Relaxed structures: CrS2

Biaxial strain was applied to CrS2 in the (0001) plane. Positive strain is tensile. The atoms and the rest of the lattice relaxed, so that the only stress is the imposed one.

CrS2 (P-3m1), -0.8% biaxial strain in the (0001) plane, spin-polarized, relaxed in rev-vdW-DF2 (VASP):
{"group": "P-3m1", "cell": {"a": 3.283, "c": 5.337}, "sites": [["Cr", "1a", 0, 0, 0], ["S", "2d", "1/3", "2/3", 0.2551]]}

CrS2 (P-3m1), +0.8% biaxial strain in the (0001) plane, spin-polarized, relaxed in rev-vdW-DF2 (VASP):
{"group": "P-3m1", "cell": {"a": 3.336, "c": 5.26}, "sites": [["Cr", "1a", 0, 0, 0], ["S", "2d", "1/3", "2/3", 0.2541]]}

CrS2 (P-3m1), +1.6% biaxial strain in the (0001) plane, spin-polarized, relaxed in rev-vdW-DF2 (VASP):
{"group": "P-3m1", "cell": {"a": 3.363, "c": 5.228}, "sites": [["Cr", "1a", 0, 0, 0], ["S", "2d", "1/3", "2/3", 0.2533]]}

CrS2 (P-3m1), +1.6% biaxial strain in the (0001) plane, other dimensions held, spin-polarized, relaxed in rev-vdW-DF2 (VASP):
{"group": "P-3m1", "cell": {"a": 3.363, "c": 5.296}, "sites": [["Cr", "1a", 0, 0, 0], ["S", "2d", "1/3", "2/3", 0.2509]]}
